Relaxed structures: CrO2

One point defect at a time was put into CrO2: O vacancy; Cr vacancy. The perfect cell has 24 atoms. Its lattice was held, and the atoms relaxed.

A neutral O vacancy in CrO2 (P42/mnm), 24-atom cell, spin-polarized, relaxed in PBE (VASP):
{"group": "Imm2", "cell": {"a": 6.29, "b": 11.699, "c": 6.29}, "sites": [["Cr", "2a", 0, 0, 0.5478], ["Cr", "2b", 0, 0.5, 0.4976], ["Cr", "4d", 0, 0.1391, 0.9926], ["Cr", "4d", 0, 0.2491, 0.4933], ["Cr", "4d", 0, 0.3795, 0.995], ["O", "2a", 0, 0, 0.8285], ["O", "2b", 0, 0.5, 0.1949], ["O", "2b", 0, 0.5, 0.7981], ["O", "4d", 0, 0.2524, 0.7982], ["O", "4d", 0, 0.2563, 0.194], ["O", "8e", 0.1913, 0.119, 0.4924], ["O", "8e", 0.2025, 0.3753, 0.5051]]}

A neutral Cr vacancy in CrO2 (P42/mnm), 24-atom cell, spin-polarized, relaxed in PBE (VASP):
{"group": "Immm", "cell": {"a": 6.29, "b": 6.29, "c": 11.699}, "sites": [["Cr", "2c", 0, 0, 0.5], ["Cr", "4i", 0, 0, 0.2375], ["Cr", "4j", 0, 0.5, 0.128], ["Cr", "4j", 0, 0.5, 0.3812], ["O", "4e", 0.1828, 0.5, 0.5], ["O", "4f", 0.1933, 0.5, 0], ["O", "8l", 0, 0.1922, 0.3745], ["O", "8l", 0, 0.2115, 0.143], ["O", "8m", 0.2003, 0.5, 0.2554]]}
